Relaxed structures: SnPS3

One point defect at a time was put into SnPS3: P-on-S antisite (site 1 of 6); S vacancy (site 3 of 6); Sn vacancy (9-fold site). The perfect cell has 40 atoms. Its lattice was held, and the atoms relaxed.

SnPS3 (Pc), relaxed in rVV10:
{"group": "Pc", "cell": {"a": 6.675, "b": 7.526, "c": 11.392, "beta": 124.16}, "sites": [["P", "2a", 0.1299, 0.3577, 0.8175], ["P", "2a", 0.8713, 0.1368, 0.6839], ["S", "2a", 0.0989, 0.0549, 0.1919], ["S", "2a", 0.2824, 0.4416, 0.7117], ["S", "2a", 0.3704, 0.2562, 0.0156], ["S", "2a", 0.6335, 0.2478, 0.4883], ["S", "2a", 0.7089, 0.0508, 0.782], ["S", "2a", 0.9079, 0.4455, 0.3071], ["Sn", "2a", 0.2466, 0.1334, 0.5315], ["Sn", "2a", 0.7953, 0.3762, 0.0239]]}

A neutral P-on-S antisite (site 1 of 6) in SnPS3 (Pc), 40-atom cell, spin-polarized, relaxed in rVV10:
40
Lattice="6.6745 7.526 -0.1021 -6.6745 7.526 0.1021 6.5401 0 9.3282" pbc="T T T"
Sn 1.564 4.601 0.075
S 4.316 5.656 0.103
S -2.389 5.604 0.165
Sn 5.238 8.537 0.217
Sn 1.514 12.239 0.185
Sn -1.417 8.52 0.354
P 2.054 1.026 1.727
S 7.265 7.112 1.681
P 2.066 8.562 1.697
S 0.623 7.096 1.791
S -0.499 3.354 1.972
S -0.512 10.849 1.995
S 3.795 7.948 2.614
S -2.883 7.899 2.709
S 2.607 11.717 2.848
S 2.622 4.15 2.89
P 1.171 2.701 2.991
P 1.204 10.224 2.968
S 5.69 5.644 4.514
S -1.018 5.672 4.637
S 7.476 9.425 4.729
Sn 4.742 2.853 4.807
S 0.885 9.452 4.834
Sn 1.821 6.528 4.924
Sn 8.583 6.369 5.003
Sn 4.74 10.412 4.971
P 5.346 6.494 6.352
S 3.887 7.948 6.429
S 10.553 7.949 6.363
P 5.364 14.047 6.388
S 2.773 4.201 6.644
P 2.69 11.652 6.669
S 7.062 7.146 7.274
S 0.425 7.174 7.359
S 5.89 3.354 7.518
P 4.477 4.834 7.626
S 5.897 10.903 7.553
P 4.473 12.395 7.659
S 8.906 9.397 9.177
S 2.258 9.397 9.298

A neutral S vacancy (site 3 of 6) in SnPS3 (Pc), 40-atom cell, relaxed in rVV10:
39
Lattice="6.6745 7.526 -0.1021 -6.6745 7.526 0.1021 6.5401 0 9.3282" pbc="T T T"
S 4.375 5.609 0.006
Sn 5.164 8.433 0.024
Sn 1.568 4.657 0.225
S -2.405 5.645 0.182
Sn 1.48 12.281 0.228
Sn -1.387 8.581 0.393
P 2.051 1.027 1.707
S 7.27 7.105 1.685
P 2.047 8.534 1.755
S 0.556 7.109 1.857
S -0.492 3.368 2.024
S -0.496 10.863 2.029
S -2.873 7.928 2.712
S 3.756 7.869 2.665
S 2.63 11.706 2.848
S 2.66 4.15 2.861
P 1.203 2.713 2.965
P 1.22 10.23 2.997
S 5.67 5.649 4.527
S 7.567 9.462 4.742
Sn 4.706 2.765 4.928
Sn 8.522 6.537 4.933
S 0.907 9.478 4.882
Sn 4.776 10.141 4.852
Sn 1.841 6.648 5.087
P -1.318 6.479 6.228
P 5.366 6.466 6.365
S 3.872 7.943 6.447
S 10.543 7.954 6.415
S 2.761 11.749 6.643
S 2.779 4.219 6.667
S 7.052 7.169 7.28
S 0.334 7.119 7.379
S 5.907 10.909 7.412
P 4.517 12.426 7.51
S 5.89 3.367 7.56
P 4.472 4.842 7.665
S 8.89 9.336 9.22
S 2.242 9.387 9.287

A neutral S vacancy (site 3 of 6) in SnPS3 (Pc), 40-atom cell, relaxed in r2SCAN+rVV10:
39
Lattice="6.5369 7.4632 -0.047 -6.5369 7.4632 0.047 6.4853 0 9.5259" pbc="T T T"
S 4.315 5.534 -0.016
S -2.324 5.577 0.09
Sn 5.114 8.292 0.279
Sn 1.509 4.531 0.387
Sn 1.501 12.059 0.381
Sn -1.299 8.49 0.5
P 2.01 0.998 1.723
S 7.105 7.028 1.771
P 2.005 8.445 1.772
S 0.518 7.055 1.917
S -0.467 3.268 2.005
S -0.47 10.718 2.07
S -2.797 7.825 2.634
S 3.723 7.775 2.6
S 2.612 4.095 2.828
S 2.606 11.594 2.81
P 1.199 2.651 2.982
P 1.238 10.119 3.025
S 5.55 5.604 4.673
S 7.456 9.389 4.801
S 0.987 9.427 4.904
Sn 4.686 2.808 5.203
Sn 8.442 6.569 5.169
Sn 4.68 10.126 5.186
Sn 1.844 6.589 5.298
P -1.258 6.48 6.323
P 5.3 6.432 6.476
S 3.815 7.886 6.592
S 10.322 7.911 6.616
S 2.769 4.233 6.789
S 2.775 11.706 6.761
S 0.39 7.12 7.424
S 6.977 7.133 7.354
S 5.872 10.86 7.468
S 5.823 3.35 7.621
P 4.501 12.367 7.64
P 4.451 4.829 7.777
S 2.24 9.315 9.482
S 8.731 9.261 9.464

A neutral Sn vacancy (9-fold site) in SnPS3 (Pc), 40-atom cell, relaxed in rVV10:
39
Lattice="6.6745 7.526 -0.1021 -6.6745 7.526 0.1021 6.5401 0 9.3282" pbc="T T T"
S 4.259 5.625 0.078
S -2.412 5.639 0.185
Sn 5.28 8.471 0.236
Sn -1.436 8.438 0.301
Sn 1.496 4.722 0.371
P 2.082 1.012 1.722
S 7.338 7.048 1.713
P 2.103 8.581 1.705
S 0.607 7.148 1.806
S -0.511 3.278 2.029
S -0.451 10.911 2.05
S 3.818 7.903 2.597
S -2.841 7.926 2.716
S 2.564 4.207 2.913
P 1.22 2.678 3.013
P 1.223 10.235 3.027
S 2.712 11.657 3.035
S 5.671 5.708 4.506
S -0.897 5.526 4.675
Sn 4.953 2.831 4.786
S 0.845 9.359 4.831
S 7.538 9.418 4.766
Sn 4.642 10.444 4.78
Sn 8.423 6.566 4.851
P 5.279 6.583 6.337
S 10.607 7.9 6.266
S 3.834 8.009 6.37
P 5.382 13.958 6.356
S 2.695 4.258 6.72
S 2.777 11.652 6.677
S 7.041 7.152 7.26
S 5.875 3.418 7.514
S 0.32 7.12 7.523
P 4.427 4.872 7.629
S 5.888 10.85 7.606
P 4.453 12.332 7.66
Sn 7.965 12.288 8.957
S 8.98 9.415 9.187
S 2.221 9.377 9.304
